Relaxed structures: YSc2CuAl3Ge2

Films of YSc2CuAl3Ge2 were cut with (010) or (110) faces. Each has the bulk's composition, and bare surfaces. Indices refer to the conventional cell of the ordered crystal (Amm2). On the hexagonal axes of the simpler crystal in which Sc and Y aren't told apart, (010) is of the type {10-10} and (110) is of the type {10-12}. The in-plane lattice was held at the bulk's, and all atoms relaxed.

The (110) surface of YSc2CuAl3Ge2 (Amm2), 7.6 Å film, relaxed in r2SCAN (VASP):
36
Lattice="12.5272 0 0 0 6.7832 0 0 0 20.2099" pbc="T T F"
Ge 2.56 6.202 6.613
Sc 9.265 0.634 6.652
Al 2.1 1.984 6.972
Y 6.864 3.414 7.155
Al 0.755 4.378 7.187
Cu 6.962 6.249 7.322
Al 11.931 1.932 7.614
Ge 11.313 6.057 7.715
Sc 4.567 0.638 8.048
Ge 9.545 2.787 8.31
Sc 3.521 4.216 8.42
Al 8.918 5.342 8.611
Al 7.582 0.995 9.076
Cu 1.242 2.855 9.252
Y 1.246 6.734 9.275
Al 6.235 5.365 9.562
Ge 5.622 2.764 9.694
Sc 11.509 4.125 10.058
Sc 10.501 0.733 10.152
Ge 3.861 6.155 10.516
Al 3.248 1.973 10.648
Y 8.237 3.343 10.935
Cu 8.241 6.246 10.958
Al 1.901 4.387 11.134
Al 0.565 1.951 11.599
Sc 5.962 0.824 11.79
Ge 12.465 6.179 11.9
Sc 4.916 4.03 12.162
Ge 10.697 2.665 12.495
Al 10.08 5.324 12.596
Cu 2.52 2.857 12.888
Al 8.728 0.987 13.023
Y 2.619 0.022 13.054
Al 7.383 5.376 13.238
Ge 6.923 2.81 13.597
Sc 0.218 4.025 13.558

The (110) surface of YSc2CuAl3Ge2 (Amm2), 7.6 Å film, relaxed in PBEsol (VASP):
36
Lattice="12.4643 0 0 0 6.7345 0 0 0 20.2099" pbc="T T F"
Ge 2.573 6.147 6.637
Sc 9.225 0.644 6.682
Al 2.123 1.967 6.996
Y 6.832 3.384 7.191
Al 0.758 4.346 7.204
Cu 6.926 6.204 7.341
Al 11.87 1.91 7.622
Ge 11.255 6.007 7.729
Sc 4.554 0.637 8.071
Ge 9.497 2.775 8.332
Sc 3.519 4.184 8.438
Al 8.88 5.303 8.623
Al 7.547 1.005 9.088
Cu 1.234 2.835 9.255
Y 1.238 6.682 9.271
Al 6.198 5.319 9.58
Ge 5.596 2.741 9.707
Sc 11.445 4.1 10.058
Sc 10.455 0.733 10.152
Ge 3.839 6.109 10.503
Al 3.237 1.952 10.63
Y 8.198 3.315 10.939
Cu 8.201 6.202 10.955
Al 1.888 4.372 11.122
Al 0.555 1.935 11.587
Sc 5.917 0.817 11.772
Ge 12.402 6.142 11.878
Sc 4.881 4.004 12.139
Ge 10.645 2.64 12.481
Al 10.03 5.277 12.587
Cu 2.51 2.837 12.869
Y 2.603 0.017 13.019
Al 8.677 0.979 13.005
Al 7.313 5.335 13.214
Sc 0.211 4.011 13.528
Ge 6.862 2.78 13.573
